Relaxed structures: Pd2Ag5

In Pd2Ag5, one Ag atom in 20 (site 1 of 3) was replaced by Cu or Pb. All runs used one cell of 28 atoms, in which the atoms and the lattice relaxed.

Cu substituting for Ag (site 1 of 3) in Pd2Ag5 (C2/m), 1 in 20, relaxed in r2SCAN:
{"group": "C2/m", "cell": {"a": 12.75, "b": 8.04, "c": 9.003, "beta": 98.18}, "sites": [["Ag", "2b", 0, 0.5, 0], ["Ag", "4h", 0, 0.2495, 0.5], ["Ag", "4i", 0.0711, 0, 0.7178], ["Ag", "4i", 0.0719, 0.5, 0.7156], ["Ag", "4i", 0.2136, 0.5, 0.1411], ["Ag", "4i", 0.2139, 0, 0.1398], ["Ag", "8j", 0.0703, 0.2453, 0.2113], ["Ag", "8j", 0.2153, 0.2503, 0.6426], ["Cu", "2a", 0, 0, 0], ["Pd", "4i", 0.1424, 0.5, 0.4275], ["Pd", "4i", 0.1437, 0, 0.4306], ["Pd", "8j", 0.1414, 0.2452, 0.9306]]}

Cu substituting for Ag (site 1 of 3) in Pd2Ag5 (C2/m), 1 in 20, relaxed in PBEsol:
{"group": "C2/m", "cell": {"a": 12.599, "b": 7.967, "c": 8.897, "beta": 98.27}, "sites": [["Ag", "2b", 0, 0.5, 0], ["Ag", "4h", 0, 0.2495, 0.5], ["Ag", "4i", 0.0711, 0, 0.7177], ["Ag", "4i", 0.0719, 0.5, 0.7156], ["Ag", "4i", 0.2135, 0, 0.1401], ["Ag", "4i", 0.2135, 0.5, 0.1414], ["Ag", "8j", 0.0704, 0.2458, 0.2116], ["Ag", "8j", 0.2151, 0.2503, 0.6428], ["Cu", "2a", 0, 0, 0], ["Pd", "4i", 0.1427, 0.5, 0.4277], ["Pd", "4i", 0.1438, 0, 0.4304], ["Pd", "8j", 0.1419, 0.2459, 0.9305]]}

Pb substituting for Ag (site 1 of 3) in Pd2Ag5 (C2/m), 1 in 20, relaxed in r2SCAN:
{"group": "C2/m", "cell": {"a": 12.825, "b": 8.065, "c": 9.163, "beta": 97.65}, "sites": [["Ag", "2b", 0, 0.5, 0], ["Ag", "4h", 0, 0.2519, 0.5], ["Ag", "4i", 0.0699, 0.5, 0.7132], ["Ag", "4i", 0.0707, 0, 0.705], ["Ag", "4i", 0.2167, 0.5, 0.1413], ["Ag", "4i", 0.2219, 0, 0.1459], ["Ag", "8j", 0.0752, 0.2557, 0.2209], ["Ag", "8j", 0.2136, 0.2493, 0.6405], ["Pb", "2a", 0, 0, 0], ["Pd", "4i", 0.1442, 0, 0.4275], ["Pd", "4i", 0.1451, 0.5, 0.4317], ["Pd", "8j", 0.1414, 0.2472, 0.9295]]}

Pb substituting for Ag (site 1 of 3) in Pd2Ag5 (C2/m), 1 in 20, relaxed in PBEsol:
{"group": "C2/m", "cell": {"a": 12.682, "b": 7.992, "c": 9.045, "beta": 97.84}, "sites": [["Ag", "2b", 0, 0.5, 0], ["Ag", "4h", 0, 0.2519, 0.5], ["Ag", "4i", 0.0699, 0.5, 0.7132], ["Ag", "4i", 0.0709, 0, 0.7057], ["Ag", "4i", 0.2164, 0.5, 0.1417], ["Ag", "4i", 0.2211, 0, 0.1458], ["Ag", "8j", 0.0748, 0.2554, 0.2205], ["Ag", "8j", 0.2136, 0.2493, 0.6407], ["Pb", "2a", 0, 0, 0], ["Pd", "4i", 0.1443, 0, 0.4276], ["Pd", "4i", 0.1453, 0.5, 0.4317], ["Pd", "8j", 0.1419, 0.2478, 0.9294]]}
